Relaxed structures: FeSi

In FeSi, one Si atom in 16 was replaced by B or As. All runs used one cell of 32 atoms, in which the atoms and the lattice relaxed.

B substituting for Si in FeSi (P213), 1 in 16, spin-polarized, relaxed in r2SCAN (VASP) (doubtful: the cells may be in different spin or electronic states, so their differences needn't come from the stated change):
{"group": "R3", "cell": {"a": 12.544, "c": 7.606}, "sites": [["B", "3a", 0, 0, 0.4141], ["Fe", "3a", 0, 0, 0.1416], ["Fe", "9b", 0.008, 0.6282, 0.6263], ["Fe", "9b", 0.0081, 0.1258, 0.6204], ["Fe", "9b", 0.0374, 0.2125, 0.9624], ["Fe", "9b", 0.1671, 0.8321, 0.4409], ["Fe", "9b", 0.1853, 0.4701, 0.9673], ["Si", "9b", 0.0485, 0.3509, 0.1995], ["Si", "9b", 0.0581, 0.8526, 0.1968], ["Si", "9b", 0.1356, 0.1132, 0.8649], ["Si", "9b", 0.1459, 0.6931, 0.1991], ["Si", "9b", 0.1624, 0.3334, 0.7371]]}

B substituting for Si in FeSi (P213), 1 in 16, spin-polarized, relaxed in PBEsol (GPAW) (doubtful):
{"group": "R3", "cell": {"a": 12.475, "c": 7.584}, "sites": [["B", "3a", 0, 0, 0.4156], ["Fe", "3a", 0, 0, 0.127], ["Fe", "9b", 0.0086, 0.1247, 0.6213], ["Fe", "9b", 0.0092, 0.6301, 0.6286], ["Fe", "9b", 0.0374, 0.2118, 0.9624], ["Fe", "9b", 0.1664, 0.3343, 0.444], ["Fe", "9b", 0.1758, 0.4636, 0.9645], ["Si", "9b", 0, 0.4999, 0.4082], ["Si", "9b", 0.0522, 0.8562, 0.2009], ["Si", "9b", 0.0531, 0.3557, 0.1984], ["Si", "9b", 0.1354, 0.1129, 0.8634], ["Si", "9b", 0.1446, 0.6959, 0.1942]]}

As substituting for Si in FeSi (P213), 1 in 16, spin-polarized, relaxed in r2SCAN (VASP) (doubtful: the cells may be in different spin or electronic states, so their differences needn't come from the stated change):
{"group": "R3", "cell": {"a": 12.598, "c": 7.7}, "sites": [["As", "3a", 0, 0, 0.1616], ["Fe", "3a", 0, 0, 0.8651], ["Fe", "9b", 0.0002, 0.5, 0.8596], ["Fe", "9b", 0.008, 0.1282, 0.3813], ["Fe", "9b", 0.0096, 0.6268, 0.3797], ["Fe", "9b", 0.0338, 0.215, 0.7162], ["Fe", "9b", 0.17, 0.4586, 0.7057], ["Si", "9b", 0.0053, 0.5061, 0.1514], ["Si", "9b", 0.0502, 0.85, 0.942], ["Si", "9b", 0.0552, 0.3595, 0.954], ["Si", "9b", 0.1331, 0.1146, 0.6157], ["Si", "9b", 0.1413, 0.6977, 0.9522]]}
